Relaxed structures: SnPtS4

A uniaxial stress strained SnPtS4 along [001]. Positive strain is tensile. Indices refer to the conventional cell of the ordered crystal (C2/m). On the hexagonal axes of the simpler crystal in which Sn and Pt aren't told apart, [001] is of the type <10-10>. The atoms and the rest of the lattice relaxed, so that the only stress is the imposed one.

SnPtS4 (C2/m), relaxed in PBE+D3(BJ) (VASP):
{"group": "C2/m", "cell": {"a": 12.914, "b": 3.607, "c": 12.448, "beta": 120.35}, "sites": [["Pt", "4i", 0.2463, 0.5, 0.8754], ["S", "4i", 0.1165, 0, 0.3859], ["S", "4i", 0.1215, 0.5, 0.6537], ["S", "4i", 0.1382, 0.5, 0.137], ["S", "4i", 0.1383, 0, 0.9025], ["Sn", "4i", 0.2454, 0, 0.6236]]}

SnPtS4 (C2/m), -1.5% uniaxial strain along [001], relaxed in PBE+D3(BJ) (VASP):
{"group": "C2/m", "cell": {"a": 12.892, "b": 3.618, "c": 12.261, "beta": 119.39}, "sites": [["Pt", "4i", 0.2463, 0.5, 0.8754], ["S", "4i", 0.1169, 0, 0.3861], ["S", "4i", 0.1211, 0.5, 0.6536], ["S", "4i", 0.1383, 0, 0.9026], ["S", "4i", 0.1385, 0.5, 0.1376], ["Sn", "4i", 0.2448, 0, 0.6232]]}

SnPtS4 (C2/m), +1.5% uniaxial strain along [001], relaxed in PBE+D3(BJ) (VASP):
{"group": "C2/m", "cell": {"a": 12.92, "b": 3.596, "c": 12.542, "beta": 120.52}, "sites": [["Pt", "4i", 0.1292, 0, 0.8755], ["S", "4i", 0.0013, 0.5, 0.8636], ["S", "4i", 0.0322, 0, 0.6539], ["S", "4i", 0.2302, 0.5, 0.6141], ["S", "4i", 0.2356, 0, 0.0974], ["Sn", "4i", 0.1219, 0.5, 0.3758]]}

SnPtS4 (C2/m), +3% uniaxial strain along [001], relaxed in PBE+D3(BJ) (VASP):
{"group": "C2/m", "cell": {"a": 12.909, "b": 3.587, "c": 12.471, "beta": 119.34}, "sites": [["Pt", "4i", 0.1293, 0, 0.8757], ["S", "4i", 0.0013, 0.5, 0.8642], ["S", "4i", 0.0325, 0, 0.6544], ["S", "4i", 0.2297, 0.5, 0.614], ["S", "4i", 0.2353, 0, 0.0973], ["Sn", "4i", 0.1219, 0.5, 0.3752]]}

SnPtS4 (C2/m), +3% uniaxial strain along [001], other dimensions held, relaxed in PBE+D3(BJ) (VASP):
{"group": "C2/m", "cell": {"a": 13.014, "b": 3.607, "c": 12.704, "beta": 120.21}, "sites": [["Pt", "4i", 0.1289, 0, 0.8764], ["S", "4i", 0.0016, 0.5, 0.8636], ["S", "4i", 0.032, 0, 0.6576], ["S", "4i", 0.2287, 0.5, 0.6111], ["S", "4i", 0.2364, 0, 0.0959], ["Sn", "4i", 0.1224, 0.5, 0.3743]]}
